Relaxed structures: K3Mo2O7I

In K3Mo2O7I, one Mo atom in 4 was replaced by V, Nb or W. All runs used one cell of 26 atoms, in which the atoms and the lattice relaxed.

V substituting for Mo in K3Mo2O7I (P63/mmc), 1 in 4, spin-polarized, relaxed in PBEsol (VASP):
26
Lattice="6.0629 0 0 -3.0315 5.2506 0 0 0 15.6544" pbc="T T T"
K 3.031 1.75 0.423
O 0 1.642 1.438
O -1.609 4.43 1.438
O 1.609 4.43 1.438
Mo 0 0 2.02
K 0 3.5 3.768
O 0 0 3.899
I 3.031 1.75 3.904
Mo 0 0 5.781
O 0 1.634 6.382
O -1.616 4.434 6.382
O 1.616 4.434 6.382
K 3.031 1.75 7.362
K 0 3.5 8.342
O 1.417 0.818 9.301
O 4.646 0.818 9.301
O 3.031 3.614 9.301
Mo 0 0 9.914
I 0 3.5 11.704
O 0 0 11.768
K 3.031 1.75 12.095
V 0 0 13.609
O 1.377 0.795 14.161
O 4.686 0.795 14.161
O 3.031 3.661 14.161
K 0 3.5 15.072

Nb substituting for Mo in K3Mo2O7I (P63/mmc), 1 in 4, spin-polarized, relaxed in PBEsol (VASP):
26
Lattice="6.126 -0.0063 0.1385 -3.0685 5.3682 -0.1354 0.3527 -0.1945 15.5104" pbc="T T T"
K 3.188 1.584 0.397
O -1.741 4.794 1.022
O 1.564 4.79 1.522
O 0.01 1.876 1.723
Mo 0.004 0.162 2.025
O -2.856 5.244 3.741
I 3.166 1.789 3.934
K 0.1 3.623 3.891
Mo 6.216 -0.051 5.881
O 0.226 1.593 6.328
O -1.685 4.386 6.309
O 1.623 4.672 6.301
K 3.147 1.705 7.307
K 0.051 3.547 8.183
O 2.847 3.663 9.235
O 1.591 0.531 9.297
O 4.893 0.971 9.336
Mo 6.156 -0.073 9.957
K 3.148 1.636 11.567
I -0.024 3.457 11.691
O 6.069 -0.051 11.801
Nb -2.545 4.931 13.369
O 2.398 -0.158 13.613
O 3.075 3.256 13.959
O 5.839 0.742 14.696
K 0.541 3.284 15.126

W substituting for Mo in K3Mo2O7I (P63/mmc), 1 in 4, relaxed in PBEsol (VASP):
26
Lattice="6.1037 0 0 -3.0518 5.286 0 0 0 15.7306" pbc="T T T"
K 3.052 1.762 0.531
O 0 1.634 1.443
O -1.637 4.469 1.443
O 1.637 4.469 1.443
Mo 0 0 2.051
O 0 0 3.929
I 3.052 1.762 3.928
K 0 3.524 3.925
Mo 0 0 5.807
O 0 1.634 6.415
O -1.637 4.469 6.415
O 1.637 4.469 6.415
K 3.052 1.762 7.322
K 0 3.524 8.383
O 1.411 0.814 9.278
O 4.693 0.814 9.278
O 3.052 3.657 9.278
Mo 0 0 9.889
O 0 0 11.783
I 0 3.524 11.801
K 3.052 1.762 12.024
W 0 0 13.657
O 1.432 0.827 14.283
O 4.671 0.827 14.283
O 3.052 3.632 14.283
K 0 3.524 15.213
